Relaxed structures: Ti2GeSiO8

One point defect at a time was put into Ti2GeSiO8: O vacancy (site 1 of 4); O vacancy (site 2 of 4). The perfect cell has 24 atoms. Its lattice was held, and the atoms relaxed.

A neutral O vacancy (site 1 of 4) in Ti2GeSiO8 (C2), 24-atom cell, relaxed in r2SCAN:
23
Lattice="7.8346 0 0.0042 0 -7.9298 0 3.9129 3.9649 -7.797" pbc="T T T"
Ge 11.539 2.287 -7.5
O 8.774 -3.243 -6.95
O 6.863 -1.088 -6.807
O 4.66 0.954 -6.762
Ti 9.871 -4.133 -5.89
Ti 5.787 -0.01 -5.794
O 3.072 -3.027 -4.973
O 8.979 -5.276 -4.863
O 6.795 1.156 -4.84
O 4.818 -1.06 -4.674
Si 3.859 -2.083 -3.872
Si 7.845 1.944 -3.897
O 7.121 -4.837 -3.025
O 4.741 -3.081 -2.959
O 2.78 -1.287 -2.975
O 8.595 0.88 -2.944
Ti 6.022 -3.85 -1.944
Ti 1.942 -0.037 -1.935
O 3.15 -6.765 -1.314
O 6.888 -2.563 -1.081
O 5.227 -4.918 -0.719
O 1.088 -0.77 -0.564
Ge 4.005 -5.946 -0.05

A neutral O vacancy (site 1 of 4) in Ti2GeSiO8 (C2), 24-atom cell, relaxed in PBEsol:
23
Lattice="7.8736 0 0.0012 0 -7.9507 0 3.9354 3.9754 -7.8473" pbc="T T T"
Ge 11.591 2.291 -7.547
O 8.867 -3.215 -6.984
O 6.899 -1.086 -6.839
O 4.731 0.992 -6.794
Ti 9.925 -4.14 -5.924
Ti 5.823 -0.007 -5.831
O 3.092 -3.069 -4.976
O 8.989 -5.265 -4.925
O 6.837 1.123 -4.844
O 4.813 -1.054 -4.748
Si 3.884 -2.08 -3.902
Si 7.886 1.953 -3.924
O 7.147 -4.857 -3.04
O 4.808 -3.049 -2.989
O 2.799 -1.287 -2.996
O 8.693 0.913 -2.98
Ti 6.047 -3.868 -1.964
Ti 1.952 -0.045 -1.955
O 3.156 -6.832 -1.276
O 6.914 -2.625 -1.051
O 5.208 -4.931 -0.773
O 1.047 -0.779 -0.624
Ge 4.015 -5.961 -0.042

A neutral O vacancy (site 2 of 4) in Ti2GeSiO8 (C2), 24-atom cell, relaxed in r2SCAN:
23
Lattice="7.8346 0 0.0042 0 -7.9298 0 3.9129 3.9649 -7.797" pbc="T T T"
O 6.51 -1.038 -7.057
O 10.503 3.065 -7.064
O 8.82 -2.579 -6.589
O 4.484 0.962 -6.633
Ti 9.777 -3.883 -5.753
Ti 5.726 -0.056 -5.775
O 6.956 0.965 -4.925
O 8.73 -4.981 -4.769
O 3.236 -3.196 -4.71
O 4.986 -1.199 -4.602
Si 7.811 1.914 -3.921
Si 4.132 -2.267 -3.672
O 6.733 -5.101 -3.086
O 8.756 0.99 -2.968
O 3.012 -1.314 -2.897
Ti 5.848 -3.843 -2.145
Ti 2.09 -0.051 -1.999
O 7 -2.726 -1.361
O 3.325 -6.948 -1.185
O 4.811 -4.593 -0.914
O 1.19 -0.901 -0.693
Ge 3.926 -5.811 -0.019
Ge 7.779 -1.908 -0.021

A neutral O vacancy (site 2 of 4) in Ti2GeSiO8 (C2), 24-atom cell, relaxed in PBEsol:
23
Lattice="7.8736 0 0.0012 0 -7.9507 0 3.9354 3.9754 -7.8473" pbc="T T T"
O 6.606 -1.029 -7.051
O 10.61 3.064 -7.058
O 8.912 -2.606 -6.669
O 4.544 0.933 -6.706
Ti 9.841 -3.896 -5.786
Ti 5.771 -0.059 -5.802
O 6.962 0.982 -4.926
O 8.77 -4.989 -4.824
O 3.224 -3.188 -4.717
O 5.01 -1.205 -4.652
Si 7.852 1.939 -3.948
Si 4.154 -2.261 -3.691
O 6.786 -5.069 -3.11
O 8.805 1.011 -2.995
O 3.041 -1.272 -2.929
Ti 5.861 -3.853 -2.166
Ti 2.085 -0.047 -2.025
O 6.969 -2.739 -1.337
O 3.289 -6.979 -1.16
O 4.813 -4.641 -0.978
O 1.17 -0.936 -0.762
Ge 3.954 -5.844 -0.019
Ge 7.822 -1.932 -0.022
